Relaxed structures: LiCaUF8

In LiCaUF8, one U atom in 4 was replaced by Ti, Mo or W. All runs used one cell of 44 atoms, in which the atoms and the lattice relaxed.

Ti substituting for U in LiCaUF8 (I-4), 1 in 4, spin-polarized, relaxed in PBEsol:
{"group": "I-4", "cell": {"a": 7.328, "c": 21.34}, "sites": [["Ca", "8g", 0.2299, 0.7698, 0.8813], ["F", "8g", 0.0113, 0.315, 0.3277], ["F", "8g", 0.0139, 0.8086, 0.5756], ["F", "8g", 0.0276, 0.8361, 0.0721], ["F", "8g", 0.0278, 0.3091, 0.8253], ["F", "8g", 0.0413, 0.7292, 0.4605], ["F", "8g", 0.0422, 0.2236, 0.2129], ["F", "8g", 0.0498, 0.7389, 0.967], ["F", "8g", 0.0531, 0.2325, 0.7092], ["Li", "4e", 0, 0, 0.2569], ["Li", "4f", 0, 0.5, 0.5032], ["Ti", "2a", 0, 0, 0], ["U", "2b", 0, 0, 0.5], ["U", "2c", 0, 0.5, 0.25], ["U", "2d", 0, 0.5, 0.75]]}

Ti substituting for U in LiCaUF8 (I-4), 1 in 4, spin-polarized, relaxed in r2SCAN:
{"group": "I-4", "cell": {"a": 7.302, "c": 21.417}, "sites": [["Ca", "8g", 0.2283, 0.2296, 0.1198], ["F", "8g", 0.0127, 0.3157, 0.3289], ["F", "8g", 0.0157, 0.8099, 0.5757], ["F", "8g", 0.0304, 0.8359, 0.072], ["F", "8g", 0.0312, 0.3097, 0.8257], ["F", "8g", 0.0425, 0.7286, 0.4614], ["F", "8g", 0.0448, 0.2203, 0.2139], ["F", "8g", 0.0523, 0.7381, 0.9672], ["F", "8g", 0.0566, 0.2314, 0.7093], ["Li", "4e", 0, 0, 0.258], ["Li", "4f", 0, 0.5, 0.5038], ["Ti", "2a", 0, 0, 0], ["U", "2b", 0, 0, 0.5], ["U", "2c", 0, 0.5, 0.25], ["U", "2d", 0, 0.5, 0.75]]}

Mo substituting for U in LiCaUF8 (I-4), 1 in 4, spin-polarized, relaxed in PBEsol:
{"group": "I-4", "cell": {"a": 7.356, "c": 21.378}, "sites": [["Ca", "8g", 0.2403, 0.2416, 0.1225], ["F", "8g", 0.013, 0.8067, 0.5764], ["F", "8g", 0.0152, 0.3142, 0.3282], ["F", "8g", 0.0224, 0.3124, 0.8279], ["F", "8g", 0.0264, 0.8395, 0.0723], ["F", "8g", 0.0449, 0.7251, 0.4608], ["F", "8g", 0.0456, 0.2245, 0.2118], ["F", "8g", 0.0505, 0.7437, 0.9676], ["F", "8g", 0.0534, 0.2284, 0.711], ["Li", "4e", 0, 0, 0.2532], ["Li", "4f", 0, 0.5, 0.5023], ["Mo", "2a", 0, 0, 0], ["U", "2b", 0, 0, 0.5], ["U", "2c", 0, 0.5, 0.25], ["U", "2d", 0, 0.5, 0.75]]}

Mo substituting for U in LiCaUF8 (I-4), 1 in 4, spin-polarized, relaxed in r2SCAN:
{"group": "I-4", "cell": {"a": 7.336, "c": 21.469}, "sites": [["Ca", "8g", 0.2396, 0.2416, 0.1225], ["F", "8g", 0.0145, 0.8074, 0.5769], ["F", "8g", 0.0175, 0.3151, 0.3287], ["F", "8g", 0.0246, 0.3129, 0.8282], ["F", "8g", 0.0283, 0.8396, 0.0722], ["F", "8g", 0.0463, 0.7232, 0.4615], ["F", "8g", 0.0476, 0.2228, 0.2125], ["F", "8g", 0.0524, 0.7428, 0.9677], ["F", "8g", 0.0559, 0.2269, 0.7115], ["Li", "4e", 0, 0, 0.2536], ["Li", "4f", 0, 0.5, 0.5032], ["Mo", "2a", 0, 0, 0], ["U", "2b", 0, 0, 0.5], ["U", "2c", 0, 0.5, 0.25], ["U", "2d", 0, 0.5, 0.75]]}

W substituting for U in LiCaUF8 (I-4), 1 in 4, spin-polarized, relaxed in PBEsol:
{"group": "I-4", "cell": {"a": 7.365, "c": 21.454}, "sites": [["Ca", "8g", 0.2432, 0.246, 0.1242], ["F", "8g", 0.0122, 0.8039, 0.5758], ["F", "8g", 0.0167, 0.3131, 0.3281], ["F", "8g", 0.0201, 0.3135, 0.8285], ["F", "8g", 0.0239, 0.8402, 0.0724], ["F", "8g", 0.0459, 0.7236, 0.4601], ["F", "8g", 0.0468, 0.2246, 0.2113], ["F", "8g", 0.0477, 0.7473, 0.9689], ["F", "8g", 0.0526, 0.2271, 0.7117], ["Li", "4e", 0, 0, 0.2516], ["Li", "4f", 0, 0.5, 0.5005], ["U", "2b", 0, 0, 0.5], ["U", "2c", 0, 0.5, 0.25], ["U", "2d", 0, 0.5, 0.75], ["W", "2a", 0, 0, 0]]}

W substituting for U in LiCaUF8 (I-4), 1 in 4, spin-polarized, relaxed in r2SCAN:
{"group": "I-4", "cell": {"a": 7.343, "c": 21.528}, "sites": [["Ca", "8g", 0.2417, 0.2457, 0.1236], ["F", "8g", 0.0131, 0.8037, 0.5766], ["F", "8g", 0.0187, 0.3136, 0.3285], ["F", "8g", 0.0226, 0.314, 0.8286], ["F", "8g", 0.0266, 0.8402, 0.0722], ["F", "8g", 0.0471, 0.7212, 0.461], ["F", "8g", 0.0484, 0.2228, 0.212], ["F", "8g", 0.0502, 0.7466, 0.9689], ["F", "8g", 0.055, 0.2263, 0.7122], ["Li", "4e", 0, 0, 0.2522], ["Li", "4f", 0, 0.5, 0.5023], ["U", "2b", 0, 0, 0.5], ["U", "2c", 0, 0.5, 0.25], ["U", "2d", 0, 0.5, 0.75], ["W", "2a", 0, 0, 0]]}
